Relaxed structures: Au3SnBi2

In Au3SnBi2, every Sn atom was replaced by Ga, Ge, Ag or In. Each began in the structure of Au3SnBi2, and the atoms and the lattice relaxed within its symmetry.

Au3SnBi2 (I4/mmm), relaxed in PBEsol (our DFT code):
{"group": "I4/mmm", "cell": {"a": 4.094, "c": 17.304}, "sites": [["Au", "2a", 0, 0, 0], ["Au", "4e", 0, 0, 0.3375], ["Bi", "4e", 0, 0, 0.1666], ["Sn", "2b", 0, 0, 0.5]]}

Au3SnBi2 (I4/mmm), relaxed in LDA (VASP):
{"group": "I4/mmm", "cell": {"a": 4.066, "c": 17.167}, "sites": [["Au", "2a", 0, 0, 0], ["Au", "4e", 0, 0, 0.3381], ["Bi", "4e", 0, 0, 0.167], ["Sn", "2b", 0, 0, 0.5]]}

Au3SnBi2 (I4/mmm), relaxed in r2SCAN+SOC (our DFT code):
{"group": "I4/mmm", "cell": {"a": 4.119, "c": 17.531}, "sites": [["Au", "2a", 0, 0, 0], ["Au", "4e", 0, 0, 0.3376], ["Bi", "4e", 0, 0, 0.1639], ["Sn", "2b", 0, 0, 0.5]]}

Au3SnBi2 (I4/mmm), relaxed in OFR2 (VASP):
{"group": "I4/mmm", "cell": {"a": 4.09, "c": 17.335}, "sites": [["Au", "2a", 0, 0, 0], ["Au", "4e", 0, 0, 0.337], ["Bi", "4e", 0, 0, 0.1656], ["Sn", "2b", 0, 0, 0.5]]}

Au3SnBi2 (I4/mmm), relaxed in HSE06 (our DFT code):
{"group": "I4/mmm", "cell": {"a": 4.123, "c": 17.526}, "sites": [["Au", "2a", 0, 0, 0], ["Au", "4e", 0, 0, 0.3352], ["Bi", "4e", 0, 0, 0.1631], ["Sn", "2b", 0, 0, 0.5]]}

Au3SnBi2 (I4/mmm), relaxed in HSE12s (our DFT code):
{"group": "I4/mmm", "cell": {"a": 4.123, "c": 17.54}, "sites": [["Au", "2a", 0, 0, 0], ["Au", "4e", 0, 0, 0.3349], ["Bi", "4e", 0, 0, 0.1627], ["Sn", "2b", 0, 0, 0.5]]}

Au3SnBi2 (I4/mmm), relaxed in optB88-vdW (CP2K):
{"group": "I4/mmm", "cell": {"a": 4.208, "c": 17.892}, "sites": [["Au", "2a", 0, 0, 0], ["Au", "4e", 0, 0, 0.3354], ["Bi", "4e", 0, 0, 0.164], ["Sn", "2b", 0, 0, 0.5]]}

Au3GaBi2 (I4/mmm), unstable to distortion according to a learned potential, relaxed in PBEsol (our DFT code):
{"group": "I4/mmm", "cell": {"a": 4.062, "c": 16.823}, "sites": [["Au", "2a", 0, 0, 0], ["Au", "4e", 0, 0, 0.3492], ["Bi", "4e", 0, 0, 0.1714], ["Ga", "2b", 0, 0, 0.5]]}

Au3GaBi2 (I4/mmm), unstable to distortion according to a learned potential, relaxed in r2SCAN+SOC (our DFT code):
{"group": "I4/mmm", "cell": {"a": 4.107, "c": 16.907}, "sites": [["Au", "2a", 0, 0, 0], ["Au", "4e", 0, 0, 0.3495], ["Bi", "4e", 0, 0, 0.169], ["Ga", "2b", 0, 0, 0.5]]}

Au3GaBi2 (I4/mmm), unstable to distortion according to a learned potential, relaxed in OFR2 (VASP):
{"group": "I4/mmm", "cell": {"a": 4.065, "c": 16.802}, "sites": [["Au", "2a", 0, 0, 0], ["Au", "4e", 0, 0, 0.3486], ["Bi", "4e", 0, 0, 0.1704], ["Ga", "2b", 0, 0, 0.5]]}

Au3GaBi2 (I4/mmm), unstable to distortion according to a learned potential, relaxed in HSE06 (our DFT code):
{"group": "I4/mmm", "cell": {"a": 4.119, "c": 16.91}, "sites": [["Au", "2a", 0, 0, 0], ["Au", "4e", 0, 0, 0.3486], ["Bi", "4e", 0, 0, 0.17], ["Ga", "2b", 0, 0, 0.5]]}

Au3GaBi2 (I4/mmm), unstable to distortion according to a learned potential, relaxed in HSE12s (our DFT code):
{"group": "I4/mmm", "cell": {"a": 4.121, "c": 16.924}, "sites": [["Au", "2a", 0, 0, 0], ["Au", "4e", 0, 0, 0.3482], ["Bi", "4e", 0, 0, 0.1694], ["Ga", "2b", 0, 0, 0.5]]}

Au3GaBi2 (I4/mmm), unstable to distortion according to a learned potential, relaxed in optB88-vdW (CP2K):
{"group": "I4/mmm", "cell": {"a": 4.184, "c": 17.251}, "sites": [["Au", "2a", 0, 0, 0], ["Au", "4e", 0, 0, 0.3485], ["Bi", "4e", 0, 0, 0.1697], ["Ga", "2b", 0, 0, 0.5]]}

Au3GeBi2 (I4/mmm), relaxed in PBEsol (our DFT code):
{"group": "I4/mmm", "cell": {"a": 4.033, "c": 16.939}, "sites": [["Au", "2a", 0, 0, 0], ["Au", "4e", 0, 0, 0.3493], ["Bi", "4e", 0, 0, 0.174], ["Ge", "2b", 0, 0, 0.5]]}

Au3GeBi2 (I4/mmm), relaxed in r2SCAN+SOC (our DFT code):
{"group": "I4/mmm", "cell": {"a": 4.072, "c": 17.008}, "sites": [["Au", "2a", 0, 0, 0], ["Au", "4e", 0, 0, 0.3492], ["Bi", "4e", 0, 0, 0.1728], ["Ge", "2b", 0, 0, 0.5]]}

Au3GeBi2 (I4/mmm), relaxed in OFR2 (VASP):
{"group": "I4/mmm", "cell": {"a": 4.037, "c": 16.897}, "sites": [["Au", "2a", 0, 0, 0], ["Au", "4e", 0, 0, 0.348], ["Bi", "4e", 0, 0, 0.1729], ["Ge", "2b", 0, 0, 0.5]]}

Au3GeBi2 (I4/mmm), relaxed in HSE06 (our DFT code):
{"group": "I4/mmm", "cell": {"a": 4.068, "c": 17.04}, "sites": [["Au", "2a", 0, 0, 0], ["Au", "4e", 0, 0, 0.3502], ["Bi", "4e", 0, 0, 0.1767], ["Ge", "2b", 0, 0, 0.5]]}

Au3GeBi2 (I4/mmm), relaxed in HSE12s (our DFT code):
{"group": "I4/mmm", "cell": {"a": 4.071, "c": 17.027}, "sites": [["Au", "2a", 0, 0, 0], ["Au", "4e", 0, 0, 0.3501], ["Bi", "4e", 0, 0, 0.1765], ["Ge", "2b", 0, 0, 0.5]]}

Au3GeBi2 (I4/mmm), relaxed in optB88-vdW (CP2K):
{"group": "I4/mmm", "cell": {"a": 4.163, "c": 17.373}, "sites": [["Au", "2a", 0, 0, 0], ["Au", "4e", 0, 0, 0.3462], ["Bi", "4e", 0, 0, 0.1695], ["Ge", "2b", 0, 0, 0.5]]}

Au3AgBi2 (I4/mmm), unstable to distortion according to a learned potential, relaxed in PBEsol (our DFT code):
{"group": "I4/mmm", "cell": {"a": 4.054, "c": 16.964}, "sites": [["Ag", "2b", 0, 0, 0.5], ["Au", "2a", 0, 0, 0], ["Au", "4e", 0, 0, 0.3377], ["Bi", "4e", 0, 0, 0.1644]]}

Au3AgBi2 (I4/mmm), unstable to distortion according to a learned potential, relaxed in r2SCAN+SOC (our DFT code):
{"group": "I4/mmm", "cell": {"a": 4.092, "c": 17.181}, "sites": [["Ag", "2b", 0, 0, 0.5], ["Au", "2a", 0, 0, 0], ["Au", "4e", 0, 0, 0.3377], ["Bi", "4e", 0, 0, 0.1617]]}

Au3AgBi2 (I4/mmm), unstable to distortion according to a learned potential, relaxed in OFR2 (VASP):
{"group": "I4/mmm", "cell": {"a": 4.058, "c": 16.981}, "sites": [["Ag", "2b", 0, 0, 0.5], ["Au", "2a", 0, 0, 0], ["Au", "4e", 0, 0, 0.3371], ["Bi", "4e", 0, 0, 0.1636]]}

Au3AgBi2 (I4/mmm), unstable to distortion according to a learned potential, relaxed in HSE06 (our DFT code):
{"group": "I4/mmm", "cell": {"a": 4.097, "c": 17.255}, "sites": [["Ag", "2b", 0, 0, 0.5], ["Au", "2a", 0, 0, 0], ["Au", "4e", 0, 0, 0.3341], ["Bi", "4e", 0, 0, 0.1606]]}

Au3AgBi2 (I4/mmm), unstable to distortion according to a learned potential, relaxed in HSE12s (our DFT code):
{"group": "I4/mmm", "cell": {"a": 4.1, "c": 17.289}, "sites": [["Ag", "2b", 0, 0, 0.5], ["Au", "2a", 0, 0, 0], ["Au", "4e", 0, 0, 0.3336], ["Bi", "4e", 0, 0, 0.1599]]}

Au3AgBi2 (I4/mmm), unstable to distortion according to a learned potential, relaxed in optB88-vdW (CP2K):
{"group": "I4/mmm", "cell": {"a": 4.166, "c": 17.454}, "sites": [["Ag", "2b", 0, 0, 0.5], ["Au", "2a", 0, 0, 0], ["Au", "4e", 0, 0, 0.3374], ["Bi", "4e", 0, 0, 0.1633]]}

Au3InBi2 (I4/mmm), unstable to distortion according to a learned potential, relaxed in LDA (VASP):
{"group": "I4/mmm", "cell": {"a": 4.055, "c": 17.195}, "sites": [["Au", "2a", 0, 0, 0], ["Au", "4e", 0, 0, 0.3377], ["Bi", "4e", 0, 0, 0.166], ["In", "2b", 0, 0, 0.5]]}

Au3InBi2 (I4/mmm), unstable to distortion according to a learned potential, relaxed in r2SCAN+SOC (our DFT code):
{"group": "I4/mmm", "cell": {"a": 4.133, "c": 17.397}, "sites": [["Au", "2a", 0, 0, 0], ["Au", "4e", 0, 0, 0.3389], ["Bi", "4e", 0, 0, 0.1653], ["In", "2b", 0, 0, 0.5]]}

Au3InBi2 (I4/mmm), unstable to distortion according to a learned potential, relaxed in OFR2 (VASP):
{"group": "I4/mmm", "cell": {"a": 4.085, "c": 17.357}, "sites": [["Au", "2a", 0, 0, 0], ["Au", "4e", 0, 0, 0.3368], ["Bi", "4e", 0, 0, 0.1649], ["In", "2b", 0, 0, 0.5]]}

Au3InBi2 (I4/mmm), unstable to distortion according to a learned potential, relaxed in HSE06 (our DFT code):
{"group": "I4/mmm", "cell": {"a": 4.07, "c": 18.116}, "sites": [["Au", "2a", 0, 0, 0], ["Au", "4e", 0, 0, 0.328], ["Bi", "4e", 0, 0, 0.1561], ["In", "2b", 0, 0, 0.5]]}

Au3InBi2 (I4/mmm), unstable to distortion according to a learned potential, relaxed in HSE12s (our DFT code):
{"group": "I4/mmm", "cell": {"a": 4.07, "c": 18.118}, "sites": [["Au", "2a", 0, 0, 0], ["Au", "4e", 0, 0, 0.3284], ["Bi", "4e", 0, 0, 0.1561], ["In", "2b", 0, 0, 0.5]]}

Au3InBi2 (I4/mmm), unstable to distortion according to a learned potential, relaxed in optB88-vdW (CP2K):
{"group": "I4/mmm", "cell": {"a": 4.204, "c": 17.78}, "sites": [["Au", "2a", 0, 0, 0], ["Au", "4e", 0, 0, 0.3377], ["Bi", "4e", 0, 0, 0.1652], ["In", "2b", 0, 0, 0.5]]}

Au3GaBi2 (I4/mmm), held on the lattice of Au3SnBi2, relaxed in r2SCAN (our DFT code):
{"group": "I4/mmm", "cell": {"a": 4.124, "c": 17.492}, "sites": [["Au", "2a", 0, 0, 0], ["Au", "4e", 0, 0, 0.35], ["Bi", "4e", 0, 0, 0.1666], ["Ga", "2b", 0, 0, 0.5]]}

Au3GaBi2 (I4/mmm), held on the lattice of Au3SnBi2, relaxed in PBEsol (our DFT code):
{"group": "I4/mmm", "cell": {"a": 4.094, "c": 17.304}, "sites": [["Au", "2a", 0, 0, 0], ["Au", "4e", 0, 0, 0.35], ["Bi", "4e", 0, 0, 0.1695], ["Ga", "2b", 0, 0, 0.5]]}

Au3GaBi2 (I4/mmm), held on the lattice of Au3SnBi2, relaxed in r2SCAN+SOC (our DFT code):
{"group": "I4/mmm", "cell": {"a": 4.119, "c": 17.53}, "sites": [["Au", "2a", 0, 0, 0], ["Au", "4e", 0, 0, 0.3523], ["Bi", "4e", 0, 0, 0.1655], ["Ga", "2b", 0, 0, 0.5]]}

Au3GaBi2 (I4/mmm), held on the lattice of Au3SnBi2, relaxed in OFR2 (VASP):
{"group": "I4/mmm", "cell": {"a": 4.09, "c": 17.339}, "sites": [["Au", "2a", 0, 0, 0], ["Au", "4e", 0, 0, 0.3494], ["Bi", "4e", 0, 0, 0.1681], ["Ga", "2b", 0, 0, 0.5]]}

Au3GaBi2 (I4/mmm), held on the lattice of Au3SnBi2, relaxed in HSE06 (our DFT code):
{"group": "I4/mmm", "cell": {"a": 4.123, "c": 17.53}, "sites": [["Au", "2a", 0, 0, 0], ["Au", "4e", 0, 0, 0.3484], ["Bi", "4e", 0, 0, 0.1652], ["Ga", "2b", 0, 0, 0.5]]}

Au3GaBi2 (I4/mmm), held on the lattice of Au3SnBi2, relaxed in HSE12s (our DFT code):
{"group": "I4/mmm", "cell": {"a": 4.122, "c": 17.545}, "sites": [["Au", "2a", 0, 0, 0], ["Au", "4e", 0, 0, 0.3472], ["Bi", "4e", 0, 0, 0.1642], ["Ga", "2b", 0, 0, 0.5]]}

Au3GaBi2 (I4/mmm), held on the lattice of Au3SnBi2, relaxed in optB88-vdW (CP2K):
{"group": "I4/mmm", "cell": {"a": 4.208, "c": 17.88}, "sites": [["Au", "2a", 0, 0, 0], ["Au", "4e", 0, 0, 0.3489], ["Bi", "4e", 0, 0, 0.1662], ["Ga", "2b", 0, 0, 0.5]]}
